Relaxed structures: TiSi2C3

In TiSi2C3, one Si atom in 16 (site 1 of 4) was replaced by Al, Ga or Bi. All runs used one cell of 48 atoms, in which the atoms and the lattice relaxed.

TiSi2C3 (Cm), relaxed in r2SCAN:
{"group": "Cm", "cell": {"a": 16.636, "b": 3.169, "c": 5.101, "beta": 90.19}, "sites": [["C", "2a", 0.0543, 0.5, 0.6012], ["C", "2a", 0.1109, 0, 0.1358], ["C", "2a", 0.2224, 0, 0.6022], ["C", "2a", 0.2863, 0.5, 0.1329], ["C", "2a", 0.3891, 0.5, 0.6253], ["C", "2a", 0.4373, 0, 0.1291], ["Si", "2a", 0.1108, 0, 0.5025], ["Si", "2a", 0.2795, 0.5, 0.4999], ["Si", "2a", 0.3896, 0.5, 0], ["Si", "2a", 0.4424, 0, 0.4982], ["Ti", "2a", 0.0535, 0.5, 0.0088], ["Ti", "2a", 0.2239, 0, 0.014]]}

TiSi2C3 (Cm), relaxed in PBEsol:
{"group": "Cm", "cell": {"a": 16.635, "b": 3.165, "c": 5.069, "beta": 90.2}, "sites": [["C", "2a", 0.0542, 0.5, 0.6016], ["C", "2a", 0.1108, 0, 0.1349], ["C", "2a", 0.2223, 0, 0.6027], ["C", "2a", 0.2863, 0.5, 0.131], ["C", "2a", 0.3891, 0.5, 0.6233], ["C", "2a", 0.4377, 0, 0.1272], ["Si", "2a", 0.1108, 0, 0.5054], ["Si", "2a", 0.2794, 0.5, 0.5009], ["Si", "2a", 0.39, 0.5, 0.9986], ["Si", "2a", 0.4424, 0, 0.4978], ["Ti", "2a", 0.0537, 0.5, 0.0101], ["Ti", "2a", 0.2236, 0, 0.0166]]}

TiSi2C3 (Cm), relaxed in r2SCAN+D3(BJ):
{"group": "Cm", "cell": {"a": 16.583, "b": 3.158, "c": 5.079, "beta": 90.19}, "sites": [["C", "2a", 0.0543, 0.5, 0.601], ["C", "2a", 0.1109, 0, 0.1357], ["C", "2a", 0.2224, 0, 0.6021], ["C", "2a", 0.2863, 0.5, 0.1328], ["C", "2a", 0.3891, 0.5, 0.6251], ["C", "2a", 0.4373, 0, 0.1289], ["Si", "2a", 0.1108, 0, 0.503], ["Si", "2a", 0.2795, 0.5, 0.5002], ["Si", "2a", 0.3897, 0.5, 0.9997], ["Si", "2a", 0.4424, 0, 0.4982], ["Ti", "2a", 0.0535, 0.5, 0.0089], ["Ti", "2a", 0.2239, 0, 0.0143]]}

TiSi2C3 (Cm), relaxed in HSEsol:
{"group": "Cm", "cell": {"a": 16.556, "b": 3.153, "c": 5.047, "beta": 90.17}, "sites": [["C", "2a", 0.0542, 0.5, 0.6025], ["C", "2a", 0.1109, 0, 0.1343], ["C", "2a", 0.2223, 0, 0.6036], ["C", "2a", 0.286, 0.5, 0.1309], ["C", "2a", 0.389, 0.5, 0.6234], ["C", "2a", 0.4378, 0, 0.1269], ["Si", "2a", 0.1108, 0, 0.5043], ["Si", "2a", 0.2794, 0.5, 0.5007], ["Si", "2a", 0.3897, 0.5, 0.9991], ["Si", "2a", 0.4424, 0, 0.4979], ["Ti", "2a", 0.0536, 0.5, 0.0105], ["Ti", "2a", 0.2238, 0, 0.016]]}

Al substituting for Si (site 1 of 4) in TiSi2C3 (Cm), 1 in 16, spin-polarized, relaxed in r2SCAN:
48
Lattice="0 -6.3701 5.1001 -0.0001 -6.3699 -5.0999 8.3264 1.5926 -0.0008" pbc="T T T"
C 3.549 -6.388 -4.417
C 6.471 -4.766 -4.418
Si 0.964 -7.963 -2.563
Si 6.494 -7.972 -2.525
Si 3.655 -6.396 -2.535
Al 0.954 -4.779 -2.48
Si 6.449 -4.776 -2.532
Si 3.653 -3.167 -2.536
C 4.641 -7.971 -2.027
C 7.413 -6.364 -2.037
C 4.594 -4.789 -2.047
C 7.31 -3.186 -2.018
C 1.848 -9.557 -1.941
C 1.887 -6.464 -1.891
C 1.887 -3.094 -1.889
Si 1.845 -9.513 -0.047
Si 1.844 -6.381 -0.011
Ti 7.427 -6.361 0.04
Si 1.843 -3.173 -0.008
Ti 7.413 -3.187 0.026
Si 1.847 -0.042 -0.047
Ti 7.424 -0.004 0.043
Ti 4.58 -11.147 0.095
Ti 7.48 -9.556 0.123
Ti 4.602 -7.96 0.072
Ti 4.594 -4.776 0.055
Ti 4.599 -1.597 0.06
C 1.156 -11.148 0.588
C 1.034 -7.964 0.649
C 1.042 -4.778 0.632
C 1.032 -1.589 0.649
C 3.547 -9.541 0.684
C 6.489 -7.972 0.683
C 3.572 -6.366 0.675
C 6.471 -4.778 0.706
C 3.571 -3.185 0.679
C 6.476 -1.594 0.7
Si 0.967 -7.96 2.537
Si 3.673 -6.36 2.545
Si 0.957 -4.778 2.529
Si 3.682 -3.187 2.549
Si 6.464 -7.96 2.567
Si 6.484 -4.772 2.582
C 4.62 -7.944 3.058
C 7.42 -6.373 3.068
C 4.621 -4.775 3.094
C 7.433 -3.187 3.108
C 1.847 -6.365 3.159

Ga substituting for Si (site 1 of 4) in TiSi2C3 (Cm), 1 in 16, spin-polarized, relaxed in r2SCAN:
48
Lattice="-0.002 -6.3694 5.1024 0.0015 -6.3693 -5.1023 8.3355 1.5927 -0.0038" pbc="T T T"
C 3.559 -6.388 -4.423
C 6.475 -4.773 -4.42
Si 0.965 -7.965 -2.565
Si 6.503 -7.973 -2.525
Si 3.661 -6.396 -2.543
Ga 0.938 -4.779 -2.494
Si 6.445 -4.784 -2.536
Si 3.662 -3.166 -2.541
C 4.647 -7.971 -2.032
C 7.424 -6.363 -2.038
C 4.592 -4.79 -2.045
C 7.287 -3.187 -2.02
C 1.854 -9.556 -1.945
C 1.893 -6.472 -1.888
C 1.894 -3.086 -1.887
Si 1.857 -0.044 -0.05
Si 1.855 -9.51 -0.05
Si 1.847 -6.378 -0.006
Ti 7.437 -6.361 0.04
Si 1.846 -3.175 -0.004
Ti 7.426 -3.187 0.021
Ti 7.435 -0.004 0.042
Ti 4.585 -11.147 0.088
Ti 7.478 -9.556 0.13
Ti 4.607 -7.958 0.067
Ti 4.603 -4.775 0.058
Ti 4.611 -1.597 0.063
C 1.15 -11.147 0.55
C 1.045 -4.777 0.637
C 3.556 -9.54 0.681
C 1.038 -7.963 0.652
C 6.491 -7.964 0.684
C 3.576 -6.365 0.673
C 6.484 -4.775 0.706
C 3.576 -3.184 0.676
C 1.036 -1.59 0.651
C 6.492 -1.595 0.701
Si 0.966 -7.956 2.539
Si 3.675 -6.359 2.544
Si 0.958 -4.777 2.533
Si 3.686 -3.186 2.547
Si 6.46 -7.951 2.566
Si 6.493 -4.769 2.583
C 4.621 -7.94 3.063
C 7.429 -6.372 3.068
C 4.627 -4.775 3.089
C 7.443 -3.186 3.114
C 1.85 -6.364 3.157

Ga substituting for Si (site 1 of 4) in TiSi2C3 (Cm), 1 in 16, spin-polarized, relaxed in PBEsol:
48
Lattice="-0.0016 -6.3633 5.0673 0.0008 -6.3633 -5.0673 8.3346 1.5913 -0.0028" pbc="T T T"
C 3.56 -6.382 -4.402
C 6.467 -4.78 -4.395
Si 0.965 -7.96 -2.545
Si 6.507 -7.97 -2.494
Si 3.663 -6.387 -2.52
Ga 0.944 -4.774 -2.495
Si 6.443 -4.787 -2.506
Si 3.667 -3.163 -2.515
C 4.649 -7.963 -2.026
C 7.426 -6.36 -2.02
C 4.594 -4.786 -2.024
C 7.291 -3.184 -2.026
C 1.855 -9.549 -1.938
C 1.892 -6.463 -1.885
C 1.893 -3.086 -1.885
Si 1.848 -9.512 -0.045
Si 1.84 -6.37 -0.009
Si 1.84 -3.174 -0.008
Ti 7.429 -3.184 0.01
Si 1.847 -0.033 -0.047
Ti 4.587 -11.137 0.098
Ti 7.467 -9.546 0.148
Ti 4.606 -7.948 0.071
Ti 7.436 -6.354 0.051
Ti 4.61 -4.771 0.075
Ti 4.619 -1.595 0.084
Ti 7.435 -0.005 0.051
C 1.118 -11.135 0.53
C 1.039 -7.955 0.64
C 1.041 -4.772 0.628
C 1.037 -1.589 0.64
C 3.562 -9.529 0.669
C 6.48 -7.945 0.672
C 3.575 -6.358 0.662
C 6.492 -4.764 0.694
C 3.576 -3.182 0.661
C 6.502 -1.6 0.689
Si 0.967 -7.947 2.522
Si 3.675 -6.353 2.536
Si 0.954 -4.772 2.52
Si 3.686 -3.185 2.535
Si 6.458 -7.936 2.559
Si 6.496 -4.761 2.58
C 4.622 -7.932 3.05
C 7.432 -6.363 3.049
C 1.85 -6.355 3.129
C 4.631 -4.77 3.066
C 7.444 -3.183 3.101

Ga substituting for Si (site 1 of 4) in TiSi2C3 (Cm), 1 in 16, spin-polarized, relaxed in r2SCAN+D3(BJ):
48
Lattice="-0.0012 -6.3484 5.0805 0.0007 -6.3483 -5.0804 8.3085 1.5874 -0.0025" pbc="T T T"
C 3.545 -6.367 -4.405
C 6.452 -4.76 -4.402
Si 0.961 -7.939 -2.553
Si 6.483 -7.948 -2.511
Si 3.649 -6.374 -2.531
Ga 0.938 -4.763 -2.485
Si 6.424 -4.769 -2.524
Si 3.65 -3.155 -2.528
C 4.632 -7.944 -2.026
C 7.4 -6.343 -2.03
C 4.577 -4.774 -2.037
C 7.264 -3.177 -2.016
C 1.847 -9.524 -1.937
C 1.887 -6.45 -1.881
C 1.887 -3.076 -1.88
Si 1.849 -0.043 -0.05
Si 1.847 -9.479 -0.049
Si 1.84 -6.357 -0.005
Ti 7.414 -6.339 0.042
Si 1.839 -3.165 -0.004
Ti 7.405 -3.177 0.017
Ti 7.412 -0.005 0.044
Ti 4.569 -11.11 0.09
Ti 7.455 -9.524 0.136
Ti 4.591 -7.931 0.066
Ti 4.588 -4.76 0.059
Ti 4.597 -1.592 0.068
C 1.147 -11.11 0.549
C 1.036 -7.936 0.649
C 1.043 -4.761 0.635
C 1.034 -1.584 0.648
C 3.543 -9.507 0.678
C 6.468 -7.935 0.68
C 3.563 -6.344 0.671
C 6.464 -4.757 0.704
C 3.563 -3.175 0.673
C 6.473 -1.593 0.699
Si 0.963 -7.93 2.528
Si 3.664 -6.338 2.536
Si 0.954 -4.761 2.524
Si 3.674 -3.176 2.538
Si 6.439 -7.924 2.557
Si 6.473 -4.752 2.576
C 4.606 -7.914 3.052
C 7.406 -6.351 3.055
C 1.844 -6.343 3.143
C 4.613 -4.759 3.076
C 7.42 -3.175 3.105

Ga substituting for Si (site 1 of 4) in TiSi2C3 (Cm), 1 in 16, spin-polarized, relaxed in HSEsol:
48
Lattice="-0.0024 -6.3369 5.0455 0.0015 -6.3369 -5.0455 8.2993 1.5849 -0.0041" pbc="T T T"
C 3.548 -6.355 -4.387
C 6.445 -4.751 -4.382
Si 0.958 -7.925 -2.539
Si 6.477 -7.936 -2.483
Si 3.648 -6.364 -2.513
Ga 0.935 -4.755 -2.456
Si 6.414 -4.764 -2.503
Si 3.649 -3.148 -2.509
C 4.627 -7.931 -2.005
C 7.393 -6.33 -2.009
C 4.573 -4.766 -2.018
C 7.258 -3.171 -2.008
C 1.846 -9.507 -1.937
C 1.885 -6.437 -1.88
C 1.885 -3.072 -1.88
Si 1.849 -9.453 -0.058
Si 1.852 -0.052 -0.059
Si 1.836 -6.344 -0.01
Ti 7.401 -6.326 0.049
Si 1.835 -3.16 -0.008
Ti 7.392 -3.171 0.016
Ti 7.4 -0.006 0.05
Ti 4.563 -11.089 0.097
Ti 4.586 -7.917 0.073
Ti 4.586 -4.751 0.068
Ti 4.595 -1.59 0.079
Ti 7.444 -9.507 0.166
C 1.153 -11.09 0.534
C 1.024 -7.921 0.631
C 1.029 -4.753 0.619
C 1.023 -1.582 0.63
C 3.544 -9.49 0.661
C 6.459 -7.921 0.666
C 3.563 -6.332 0.653
C 6.458 -4.745 0.693
C 3.563 -3.169 0.655
C 6.47 -1.592 0.688
Si 0.96 -7.916 2.507
Si 6.428 -7.906 2.545
Si 3.66 -6.327 2.518
Si 0.949 -4.753 2.505
Si 3.67 -3.17 2.52
Si 6.466 -4.741 2.569
C 4.6 -7.899 3.04
C 7.398 -6.339 3.039
C 1.841 -6.332 3.109
C 4.607 -4.75 3.061
C 7.415 -3.169 3.104

Bi substituting for Si (site 1 of 4) in TiSi2C3 (Cm), 1 in 16, spin-polarized, relaxed in r2SCAN:
48
Lattice="0.0107 -6.3774 5.1649 -0.0112 -6.3773 -5.1647 8.3794 1.5947 0.0172" pbc="T T T"
C 3.555 -6.389 -4.464
C 6.534 -4.75 -4.427
Si 0.959 -8.026 -2.593
Si 6.513 -7.951 -2.576
Si 3.726 -6.436 -2.588
Bi 0.897 -4.786 -2.567
Si 6.446 -4.805 -2.552
Si 3.729 -3.148 -2.597
C 4.598 -4.805 -2.075
C 1.876 -9.579 -1.963
C 4.682 -7.987 -2.017
C 7.464 -6.372 -2.037
C 7.161 -3.19 -1.86
C 1.966 -6.585 -1.844
C 1.973 -2.989 -1.843
Ti 7.411 -9.568 -0.096
Si 1.867 -9.543 -0.052
Si 1.868 -0.024 -0.05
Ti 4.631 -4.782 0.045
Ti 4.631 -11.165 0.111
Ti 4.654 -7.973 0.105
Si 1.893 -6.416 0.061
Ti 7.478 -6.392 0.065
Si 1.899 -3.151 0.067
Ti 4.633 -1.588 0.052
Ti 7.478 0.018 0.068
Ti 7.431 -3.189 0.228
C 1.009 -11.161 0.399
C 1.093 -4.782 0.633
C 3.568 -9.563 0.695
C 1.053 -7.985 0.687
C 6.562 -8.005 0.739
C 3.619 -6.373 0.711
C 6.487 -4.837 0.735
C 3.63 -3.183 0.72
C 1.052 -1.582 0.686
C 6.492 -1.538 0.73
Si 0.997 -4.782 2.541
Si 0.974 -7.917 2.573
Si 6.478 -7.942 2.616
Si 3.713 -6.354 2.579
Si 6.512 -4.81 2.594
Si 3.741 -3.192 2.592
C 7.478 -3.19 2.994
C 4.65 -7.934 3.101
C 7.485 -6.379 3.131
C 1.879 -6.359 3.202
C 4.666 -4.782 3.16

Bi substituting for Si (site 1 of 4) in TiSi2C3 (Cm), 1 in 16, spin-polarized, relaxed in PBEsol:
48
Lattice="0.0093 -6.3666 5.1364 -0.0105 -6.3664 -5.1363 8.3707 1.5924 0.0155" pbc="T T T"
C 3.552 -6.377 -4.448
C 6.534 -4.734 -4.402
Si 0.957 -8.012 -2.583
Si 6.505 -7.933 -2.552
Si 3.724 -6.426 -2.571
Bi 0.887 -4.778 -2.559
Si 3.727 -3.145 -2.581
Si 6.443 -4.795 -2.521
C 4.593 -4.797 -2.063
C 1.876 -9.562 -1.964
C 4.679 -7.973 -1.997
C 7.46 -6.36 -2.025
C 1.963 -6.573 -1.843
C 7.154 -3.184 -1.826
C 1.971 -2.985 -1.842
Ti 7.399 -9.551 -0.111
Si 1.86 -9.525 -0.06
Si 1.86 -0.025 -0.059
Ti 4.628 -4.774 0.047
Ti 4.633 -11.147 0.126
Ti 4.657 -7.96 0.119
Si 1.887 -6.405 0.054
Ti 7.466 -6.386 0.066
Si 1.894 -3.146 0.06
Ti 4.629 -1.584 0.055
Ti 7.467 0.025 0.069
Ti 7.42 -3.183 0.254
C 0.997 -11.142 0.379
C 1.088 -4.773 0.618
C 3.565 -9.547 0.68
C 1.044 -7.972 0.674
C 6.563 -7.998 0.737
C 3.618 -6.362 0.697
C 6.478 -4.837 0.724
C 3.631 -3.177 0.71
C 1.045 -1.579 0.672
C 6.481 -1.526 0.719
Si 0.999 -4.773 2.522
Si 0.971 -7.904 2.555
Si 6.474 -7.929 2.619
Si 3.711 -6.341 2.569
Si 6.502 -4.805 2.59
Si 3.74 -3.186 2.585
C 7.472 -3.184 2.957
C 4.645 -7.919 3.085
C 7.48 -6.367 3.117
C 1.877 -6.348 3.172
C 4.663 -4.774 3.151

Bi substituting for Si (site 1 of 4) in TiSi2C3 (Cm), 1 in 16, spin-polarized, relaxed in r2SCAN+D3(BJ):
48
Lattice="0.0107 -6.3554 5.1425 -0.0114 -6.3553 -5.1425 8.3512 1.5893 0.0173" pbc="T T T"
C 3.541 -6.367 -4.445
C 6.514 -4.731 -4.407
Si 0.955 -7.999 -2.582
Si 6.491 -7.922 -2.564
Si 3.714 -6.414 -2.576
Bi 0.892 -4.769 -2.556
Si 3.716 -3.138 -2.586
Si 6.426 -4.788 -2.538
C 4.582 -4.789 -2.068
C 1.869 -9.546 -1.956
C 4.666 -7.959 -2.007
C 7.44 -6.35 -2.03
C 1.958 -6.561 -1.838
C 7.138 -3.179 -1.848
C 1.966 -2.979 -1.836
Si 1.859 -9.51 -0.053
Ti 7.386 -9.535 -0.1
Si 1.86 -0.024 -0.051
Ti 4.614 -4.765 0.044
Ti 4.616 -11.127 0.114
Ti 4.639 -7.946 0.108
Si 1.886 -6.394 0.06
Ti 7.454 -6.371 0.065
Si 1.893 -3.14 0.066
Ti 4.616 -1.582 0.051
Ti 7.453 0.02 0.068
Ti 7.407 -3.178 0.235
C 1.005 -11.122 0.397
C 1.091 -4.765 0.628
C 3.554 -9.53 0.691
C 1.05 -7.958 0.683
C 6.542 -7.979 0.737
C 3.606 -6.351 0.707
C 6.464 -4.823 0.73
C 3.618 -3.172 0.717
C 1.049 -1.577 0.682
C 6.468 -1.53 0.726
Si 0.995 -4.765 2.529
Si 0.971 -7.89 2.561
Si 6.457 -7.914 2.608
Si 3.701 -6.332 2.57
Si 6.489 -4.794 2.584
Si 3.729 -3.181 2.584
C 7.454 -3.179 2.974
C 4.634 -7.906 3.086
C 7.461 -6.357 3.117
C 4.651 -4.766 3.148
C 1.872 -6.337 3.186

Bi substituting for Si (site 1 of 4) in TiSi2C3 (Cm), 1 in 16, spin-polarized, relaxed in HSEsol:
48
Lattice="0.0115 -6.3382 5.1047 -0.0148 -6.3399 -5.1068 8.3383 1.587 0.0209" pbc="T T T"
C 3.538 -6.35 -4.421
C 6.504 -4.713 -4.382
Si 0.949 -7.978 -2.567
Si 3.706 -6.393 -2.554
Si 3.71 -3.132 -2.563
Si 6.475 -7.9 -2.543
Bi 0.893 -4.756 -2.538
Si 6.419 -4.773 -2.513
C 4.654 -7.938 -1.986
C 7.425 -6.334 -2.009
C 4.577 -4.773 -2.042
C 1.863 -9.521 -1.948
C 1.944 -6.53 -1.837
C 7.154 -3.168 -1.836
C 1.951 -2.985 -1.835
Si 1.853 -9.484 -0.052
Ti 7.371 -9.51 -0.094
Si 1.854 -0.023 -0.048
Ti 4.609 -11.096 0.121
Ti 4.635 -7.929 0.117
Si 1.879 -6.376 0.059
Ti 7.439 -6.356 0.072
Ti 4.606 -4.756 0.06
Si 1.884 -3.132 0.064
Ti 4.609 -1.574 0.065
Ti 7.434 0.024 0.077
Ti 7.396 -3.167 0.253
C 0.997 -11.092 0.407
C 1.078 -4.752 0.617
C 3.554 -9.504 0.676
C 6.534 -7.957 0.724
C 1.041 -7.936 0.67
C 3.601 -6.338 0.691
C 6.457 -4.809 0.712
C 3.613 -3.164 0.701
C 1.039 -1.571 0.668
C 6.461 -1.524 0.712
Si 0.965 -7.868 2.541
Si 0.994 -4.752 2.511
Si 6.45 -7.893 2.595
Si 3.695 -6.317 2.554
Si 6.476 -4.783 2.567
Si 3.722 -3.172 2.567
C 7.44 -3.171 2.954
C 4.628 -7.889 3.074
C 7.447 -6.337 3.1
C 4.643 -4.754 3.127
C 1.869 -6.321 3.16
